InPb2N (P63/mmc)

InPb2N was built from InSn2N (P63/mmc; itself made from Ti2AlN by substitution) by replacing Sn by Pb.

How was it computed?
PBE: plane-wave DFT (VASP), gave the structure
MACE-MPA-0: machine-learned potential, relaxed for itself

Computing times, on virtual CPUs of a shared server
Method | k-points | One run
PBE (VASP) | 13×13×2 | 4.7 min on 1 CPU
r2SCAN (VASP) | 13×13×2 | 14 min on 6 CPUs
MACE-MPA-0 | n/a | under 1 s on 1 CPU
One run is the wall time to compute the 8-atom cell from scratch, at fixed geometry with those k-points, plus any analysis of its bands, orbitals and charges, which differs between methods.

The density of states is a broadened average over interpolated bands, and can be 20% or more from the value at the Fermi level itself.

What does the calculation predict?
Method | Formation energy (eV/atom) | Volume per atom (Å³) | Bulk modulus (GPa) | Density of states at E_F (states/eV per atom)
PBE | 0.391 | 24.06 | n/a | 0.45
MACE-MPA-0 | 0.370 | 24.42 | 35 | n/a

It has no band gap in PBE.

What is known of its stability?
At 0 K, MACE-MPA-0 finds no imaginary vibration in a supercell of 32 atoms. In PBE it is unstable against its elements.

Where are the atoms?
The crystal is hexagonal (P63/mmc). Its primitive cell in extended XYZ format, in Å:
8
Lattice="3.5134 0 0 -1.7567 3.0427 0 0 0 18.0072" pbc="T T T"
N 0 0 0
N 0 0 9.004
In 0 2.028 13.505
In 1.757 1.014 4.502
Pb 0 2.028 1.512
Pb 1.757 1.014 10.515
Pb 1.757 1.014 16.495
Pb 0 2.028 7.492